Monoclinic Si3GeC2 from first principles

This crystal was derived from SiGe (F-43m) by replacing 66.7% of the Ge by C in an ordered pattern.

PBEsol: plane-wave DFT (VASP), gave the structure
HSEsol: hybrid DFT (VASP), at the PBEsol geometry
PET-OMat-S: machine-learned potential, relaxed for itself

Computing times, on virtual CPUs of a shared server
Method | k-points | One run
PBEsol (VASP) | 5×5×5 | not given
rSCAN (GPAW) | 5×5×5 | 2 min on 6 CPUs
HSEsol (VASP) | 3×3×3 | not given
PET-OMat-S | n/a | under 1 s on 1 CPU
One run is the wall time to compute the 12-atom cell from scratch, at fixed geometry with those k-points, plus any analysis of its bands, orbitals and charges, which differs between methods.

The HSEsol k-mesh misses a band edge, which was reached by a step of 0.50 eV along the PBEsol bands. The formation energy's elemental references include diamond-cubic C.

The crystal is monoclinic (Cc). Its primitive cell in extended XYZ format, in Å:
12
Lattice="-4.7638 2.3507 2.3647 -2.3508 -4.6533 -2.3508 2.3991 -4.7013 2.3991" pbc="T T T"
Si -4.577 -6.87 2.252
Si -0.137 -4.543 0.163
Si -2.241 -7.143 0.242
Si -2.278 -2.332 -0.386
Si -2.775 -0.006 2.462
Si -2.147 -4.816 2.498
C -5.824 -1.147 1.079
C 1.089 -3.522 1.314
C -1.136 -5.853 1.201
C -1.188 -3.526 3.604
Ge -1.181 -1.151 1.229
Ge -3.51 -3.477 1.207

Property | PBEsol | HSEsol | PET-OMat-S
Band gap (eV) | 0.00 | 0.72 | n/a
Formation energy (eV/atom) | 0.101 | n/a | 0.110
Volume per atom (Å³) | 13.20 | n/a | 13.43
Bulk modulus (GPa) | 152 | n/a | 146

It has no band gap in PBEsol.

At 0 K, PBEsol finds no imaginary vibration at the zone centre. In PBEsol it is unstable against its elements.